Crystal record: Ga2NCl (P-6m2)

Ga2NCl was derived from In2PCl (P-6m2; itself made from GaSe by substitution) by replacing In by Ga, then replacing P by N.

Method
VASP relaxed the cell in rev-vdW-DF2, with PBE PAW potentials (N, Cl, Ga_d), a 520 eV cutoff, Gaussian smearing of 0.1 eV.

Computing times, on virtual CPUs of a shared server
Method | k-points | One run
rev-vdW-DF2 (VASP) | 8×8×2 | 2.3 min on 2 CPUs
One run is the wall time to compute the 8-atom cell from scratch, at fixed geometry with those k-points, plus any analysis of its bands, orbitals and charges, which differs between methods.

A machine-learned potential finds that this structure, once disturbed, distorts and gains at least 98 meV per atom.

Structure
Hexagonal, P-6m2 (No. 187), with a = 3.255 Å, c = 17.766 Å
N 2i (2/3, 1/3, 0.3889)
Cl 2g (0, 0, 0.2082)
Ga 2i (2/3, 1/3, 0.1106), 2g (0, 0, 0.3886)

Properties
Property | rev-vdW-DF2
Band gap (eV) | 0.21
Formation energy (eV/atom) | −0.399
Volume per atom (Å³) | 20.38